Relaxed structures: Ru3Si2

In Ru3Si2, every Ru atom was replaced by Co, Ni or Pd. Each began in the structure of Ru3Si2, and the atoms and the lattice relaxed within its symmetry.

Ru3Si2 (P-6m2), unstable to distortion according to a learned potential, relaxed in PBEsol (VASP):
{"group": "P-6m2", "cell": {"a": 4.013, "c": 5.169}, "sites": [["Ru", "1b", 0, 0, 0.5], ["Ru", "2i", "2/3", "1/3", 0.2342], ["Si", "1a", 0, 0, 0], ["Si", "1d", "1/3", "2/3", 0.5]]}

Ru3Si2 (P-6m2), unstable to distortion according to a learned potential, relaxed in LAK (VASP):
{"group": "P-6m2", "cell": {"a": 4.064, "c": 5.255}, "sites": [["Ru", "1b", 0, 0, 0.5], ["Ru", "2i", "2/3", "1/3", 0.2315], ["Si", "1a", 0, 0, 0], ["Si", "1d", "1/3", "2/3", 0.5]]}

Ru3Si2 (P-6m2), unstable to distortion according to a learned potential, relaxed in AM05 (SIESTA):
{"group": "P-6m2", "cell": {"a": 4.023, "c": 5.177}, "sites": [["Ru", "1b", 0, 0, 0.5], ["Ru", "2i", "2/3", "1/3", 0.2348], ["Si", "1a", 0, 0, 0], ["Si", "1d", "1/3", "2/3", 0.5]]}

Co3Si2 (P-6m2), spin-polarized, relaxed in PBEsol (VASP):
{"group": "P-6m2", "cell": {"a": 3.752, "c": 4.713}, "sites": [["Co", "1b", 0, 0, 0.5], ["Co", "2i", "2/3", "1/3", 0.2422], ["Si", "1a", 0, 0, 0], ["Si", "1d", "1/3", "2/3", 0.5]]}

Co3Si2 (P-6m2), spin-polarized, relaxed in AM05 (SIESTA):
{"group": "P-6m2", "cell": {"a": 3.742, "c": 4.72}, "sites": [["Co", "1b", 0, 0, 0.5], ["Co", "2i", "2/3", "1/3", 0.2441], ["Si", "1a", 0, 0, 0], ["Si", "1d", "1/3", "2/3", 0.5]]}

Ni3Si2 (P-6m2), relaxed in PBEsol (VASP):
{"group": "P-6m2", "cell": {"a": 3.76, "c": 4.779}, "sites": [["Ni", "1b", 0, 0, 0.5], ["Ni", "2i", "2/3", "1/3", 0.2437], ["Si", "1a", 0, 0, 0], ["Si", "1d", "1/3", "2/3", 0.5]]}

Ni3Si2 (P-6m2), relaxed in LAK (VASP):
{"group": "P-6m2", "cell": {"a": 3.801, "c": 4.859}, "sites": [["Ni", "1b", 0, 0, 0.5], ["Ni", "2i", "2/3", "1/3", 0.2433], ["Si", "1a", 0, 0, 0], ["Si", "1d", "1/3", "2/3", 0.5]]}

Ni3Si2 (P-6m2), relaxed in AM05 (SIESTA):
{"group": "P-6m2", "cell": {"a": 3.755, "c": 4.76}, "sites": [["Ni", "1b", 0, 0, 0.5], ["Ni", "2i", "2/3", "1/3", 0.2449], ["Si", "1a", 0, 0, 0], ["Si", "1d", "1/3", "2/3", 0.5]]}

Pd3Si2 (P-6m2), unstable to distortion according to a learned potential, relaxed in LAK (VASP) (doubtful: it relaxed to a cell whose proportions differ from the given one's by over 8%):
{"group": "P-6m2", "cell": {"a": 3.962, "c": 6.006}, "sites": [["Pd", "1b", 0, 0, 0.5], ["Pd", "2i", "2/3", "1/3", 0.2216], ["Si", "1a", 0, 0, 0], ["Si", "1d", "1/3", "2/3", 0.5]]}

Pd3Si2 (P-6m2), unstable to distortion according to a learned potential, relaxed in AM05 (SIESTA):
{"group": "P-6m2", "cell": {"a": 4.009, "c": 5.458}, "sites": [["Pd", "1b", 0, 0, 0.5], ["Pd", "2i", "2/3", "1/3", 0.2363], ["Si", "1a", 0, 0, 0], ["Si", "1d", "1/3", "2/3", 0.5]]}

Co3Si2 (P-6m2), held on the lattice of Ru3Si2, spin-polarized, relaxed in PBEsol (VASP):
{"group": "P-6m2", "cell": {"a": 4.013, "c": 5.17}, "sites": [["Co", "1b", 0, 0, 0.5], ["Co", "2i", "2/3", "1/3", 0.2409], ["Si", "1a", 0, 0, 0], ["Si", "1d", "1/3", "2/3", 0.5]]}

Co3Si2 (P-6m2), held on the lattice of Ru3Si2, spin-polarized, relaxed in LAK (VASP) (doubtful):
{"group": "P-6m2", "cell": {"a": 4.064, "c": 5.254}, "sites": [["Co", "1b", 0, 0, 0.5], ["Co", "2i", "2/3", "1/3", 0.2382], ["Si", "1a", 0, 0, 0], ["Si", "1d", "1/3", "2/3", 0.5]]}

Co3Si2 (P-6m2), held on the lattice of Ru3Si2, spin-polarized, relaxed in AM05 (SIESTA):
{"group": "P-6m2", "cell": {"a": 4.023, "c": 5.176}, "sites": [["Co", "1b", 0, 0, 0.5], ["Co", "2i", "2/3", "1/3", 0.2434], ["Si", "1a", 0, 0, 0], ["Si", "1d", "1/3", "2/3", 0.5]]}
